Relaxed structures: Y3Fe8Ni

One point defect at a time was put into Y3Fe8Ni: Fe vacancy (7-fold site); Ni-on-Fe antisite (7-fold site); Y vacancy (16-fold site). The perfect cell has 36 atoms. Its lattice was held, and the atoms relaxed.

Y3Fe8Ni (R-3m), spin-polarized, relaxed in PBEsol:
{"group": "R-3m", "cell": {"a": 4.99, "c": 24.173}, "sites": [["Fe", "6c", 0, 0, 0.333], ["Fe", "18h", 0.0008, 0.5004, 0.919], ["Ni", "3b", 0, 0, 0.5], ["Y", "3a", 0, 0, 0], ["Y", "6c", 0, 0, 0.1419]]}

A neutral Fe vacancy (7-fold site) in Y3Fe8Ni (R-3m), 36-atom cell, spin-polarized, relaxed in PBEsol:
35
Lattice="-2.495 1.4405 8.0575 7.4849 -4.3214 0 7.4849 4.3214 0" pbc="T T T"
Fe 2.488 1.439 0.013
Fe 7.483 1.447 0.013
Y 4.995 0.018 0.057
Y 9.966 -0.013 0.057
Fe 3.755 -2.168 1.903
Fe 6.218 -2.157 1.912
Fe 2.493 -0.017 1.941
Fe 12.462 0.014 1.912
Fe 8.746 2.171 1.941
Fe 8.734 -2.173 1.969
Fe 7.493 0.008 1.981
Fe 3.739 2.15 1.981
Fe 6.249 2.165 1.969
Y -0.037 0.021 3.37
Y 5.026 0.027 3.451
Y 9.974 -0.045 3.451
Ni 2.586 -1.493 3.99
Ni 7.489 -1.422 4.031
Ni 4.976 2.868 4.031
Y 5.006 -2.89 4.601
Y 2.428 1.314 4.713
Y 7.561 1.562 4.713
Fe 3.791 -0.767 6.096
Fe 6.244 -0.686 6.085
Fe 8.734 -0.716 6.103
Fe 4.987 1.437 6.103
Fe 10.045 1.421 6.096
Fe -0.084 1.486 6.137
Fe 3.716 3.578 6.085
Fe 6.156 3.651 6.137
Fe 2.503 -1.445 7.988
Fe -0.018 0.011 7.99
Fe 4.989 0.002 8.048
Fe 9.978 0 8.048
Y 4.984 -2.877 8.052

A neutral Fe vacancy (7-fold site) in Y3Fe8Ni (R-3m), 36-atom cell, spin-polarized, relaxed in r2SCAN:
35
Lattice="-2.567 1.482 8.1944 7.7009 -4.4461 0 7.7009 4.4461 0" pbc="T T T"
Fe 2.564 1.483 0.02
Fe 7.699 1.484 0.02
Y 5.144 0.038 0.076
Y 10.24 -0.028 0.076
Fe 3.862 -2.23 1.95
Fe 6.397 -2.215 1.936
Fe 12.818 0.014 1.936
Fe 8.983 -2.23 2.002
Fe 2.573 -0.009 1.98
Fe 7.71 0.004 2.021
Fe 3.851 2.213 2.021
Fe 6.422 2.228 2.002
Fe 8.995 2.222 1.98
Y -0.047 0.027 3.406
Y 10.265 -0.051 3.525
Y 5.177 0.028 3.525
Ni 2.676 -1.545 4.042
Ni 7.711 -1.463 4.093
Ni 5.122 2.946 4.093
Y 5.164 -2.981 4.683
Y 2.495 1.334 4.793
Y 7.793 1.619 4.793
Fe 3.922 -0.8 6.187
Fe 6.437 -0.699 6.185
Fe 8.98 -0.739 6.202
Fe 10.354 1.45 6.187
Fe -0.089 1.544 6.233
Fe 5.13 1.484 6.202
Fe 3.824 3.667 6.185
Fe 6.319 3.751 6.233
Fe 2.544 -1.469 8.137
Y 5.118 -2.955 8.178
Fe -0.024 0.014 8.15
Fe 5.128 0.013 8.172
Fe 10.253 -0.001 8.172

A neutral Ni-on-Fe antisite (7-fold site) in Y3Fe8Ni (R-3m), 36-atom cell, spin-polarized, relaxed in PBEsol:
36
Lattice="-2.495 1.4405 8.0575 7.4849 -4.3214 0 7.4849 4.3214 0" pbc="T T T"
Y 7.481 -4.319 0.001
Fe 5.005 -2.89 0.006
Y 4.986 -0.001 0.012
Y 9.979 0.004 0.012
Fe 2.494 1.439 0.004
Fe 7.486 1.442 0.004
Fe 3.753 -2.167 1.95
Fe 6.235 -2.162 1.955
Fe 8.737 -2.163 1.96
Fe 2.496 0.002 1.951
Fe 7.485 0.001 1.961
Fe 12.475 0.003 1.955
Fe 3.742 2.16 1.961
Fe 6.241 2.158 1.96
Fe 8.731 2.159 1.951
Y 0.005 -0.003 3.429
Y 5.001 0.007 3.432
Y 9.979 -0.013 3.432
Ni 2.522 -1.456 4.011
Ni 7.488 -1.438 4.026
Ni 4.99 2.877 4.026
Y 4.994 -2.883 4.629
Y 2.48 1.407 4.647
Y 7.506 1.47 4.647
Ni 1.243 -0.718 6.087
Fe 3.748 -0.73 6.098
Fe 6.238 -0.707 6.092
Fe 8.738 -0.718 6.095
Fe 4.99 1.435 6.095
Fe 9.991 1.441 6.098
Fe -0.027 1.451 6.112
Fe 3.731 3.594 6.092
Fe 6.215 3.619 6.112
Fe 4.989 0.001 8.047
Fe 9.979 0.001 8.047
Fe -0.032 0.019 8.054

A neutral Ni-on-Fe antisite (7-fold site) in Y3Fe8Ni (R-3m), 36-atom cell, spin-polarized, relaxed in r2SCAN:
36
Lattice="-2.567 1.482 8.1944 7.7009 -4.4461 0 7.7009 4.4461 0" pbc="T T T"
Fe 5.132 -2.963 0.009
Y 5.136 0.007 0.018
Y 10.263 -0.006 0.018
Fe 2.571 1.48 0.01
Fe 7.705 1.48 0.01
Fe 3.855 -2.226 1.996
Fe 6.415 -2.227 1.985
Fe 8.984 -2.228 1.993
Fe 2.566 0.004 1.994
Fe 7.708 0 1.998
Fe 12.837 0.004 1.985
Fe 3.853 2.217 1.998
Fe 6.422 2.226 1.993
Fe 8.981 2.222 1.994
Y 0.006 -0.004 3.494
Y 5.148 0.006 3.496
Y 10.269 -0.015 3.496
Ni 2.584 -1.492 4.075
Ni 7.708 -1.481 4.096
Ni 5.136 2.958 4.096
Y 5.137 -2.966 4.704
Y 2.553 1.442 4.732
Y 7.728 1.514 4.732
Ni 1.271 -0.734 6.193
Fe 3.842 -0.748 6.186
Fe 6.417 -0.739 6.205
Fe 8.985 -0.737 6.192
Fe -0.016 1.487 6.196
Fe 5.131 1.479 6.192
Fe 10.27 1.493 6.186
Fe 3.849 3.705 6.205
Fe 6.405 3.717 6.196
Y 5.129 -2.961 8.192
Fe -0.01 0.006 8.186
Fe 5.127 0.002 8.178
Fe 10.262 0.005 8.178

A neutral Y vacancy (16-fold site) in Y3Fe8Ni (R-3m), 36-atom cell, spin-polarized, relaxed in PBEsol:
35
Lattice="-2.495 1.4405 8.0575 7.4849 -4.3214 0 7.4849 4.3214 0" pbc="T T T"
Fe 5.015 -2.895 0.011
Fe 9.972 -2.863 0.007
Fe 2.496 -1.441 0.049
Fe 7.466 1.438 0.007
Y 0.004 -0.002 0.078
Fe 3.797 -2.192 1.979
Fe 6.257 -2.144 1.957
Fe 8.714 -2.141 1.952
Fe 2.499 -0.014 1.962
Fe 7.486 0.047 1.966
Fe 12.47 -0.026 1.957
Fe 3.702 2.136 1.966
Fe 6.211 2.167 1.952
Fe 8.746 2.164 1.962
Y 4.989 0 3.462
Y 9.98 0 3.462
Ni 2.614 -1.509 4.028
Ni 7.483 -1.305 4.024
Ni 4.872 2.815 4.024
Y 5.301 -3.061 4.523
Y 2.174 1.256 4.504
Y 7.484 1.811 4.504
Fe 3.79 -0.759 6.073
Fe 6.245 -0.663 6.071
Fe 8.717 -0.666 6.064
Fe 4.936 1.426 6.064
Fe 10.037 1.418 6.073
Fe 3.697 3.566 6.071
Fe 1.283 -0.741 6.212
Fe -0.001 1.466 6.22
Fe 6.215 3.59 6.22
Fe 4.99 0 8.049
Fe 9.98 0 8.049
Y 2.492 1.438 8.037
Y 7.485 1.444 8.037

A neutral Y vacancy (16-fold site) in Y3Fe8Ni (R-3m), 36-atom cell, spin-polarized, relaxed in r2SCAN:
35
Lattice="-2.567 1.482 8.1944 7.7009 -4.4461 0 7.7009 4.4461 0" pbc="T T T"
Fe 5.187 -2.995 0.025
Fe 10.251 -2.935 0.024
Y 0.004 -0.002 0.024
Fe 7.667 1.482 0.024
Fe 2.581 -1.49 0.058
Fe 3.905 -2.254 2.01
Fe 6.444 -2.185 1.983
Fe 8.966 -2.176 1.968
Fe 2.582 -0.018 1.973
Fe 7.693 0.036 2.011
Fe 12.815 -0.043 1.983
Fe 3.815 2.212 2.011
Fe 6.368 2.216 1.968
Fe 9.008 2.219 1.973
Y 5.128 -0.004 3.521
Y 10.268 0.007 3.521
Ni 2.686 -1.551 4.095
Ni 7.7 -1.338 4.1
Ni 5.009 2.892 4.1
Y 5.459 -3.152 4.61
Y 2.234 1.296 4.58
Y 7.696 1.864 4.58
Fe 3.893 -0.782 6.173
Fe 6.428 -0.688 6.177
Fe 8.966 -0.689 6.165
Fe 5.08 1.472 6.165
Fe 10.325 1.465 6.173
Fe 3.81 3.669 6.177
Fe 1.319 -0.761 6.334
Fe 0.007 1.506 6.349
Fe 6.4 3.687 6.349
Fe 5.131 0.006 8.182
Fe 10.262 -0.001 8.182
Y 2.567 1.481 8.172
Y 7.702 1.483 8.172
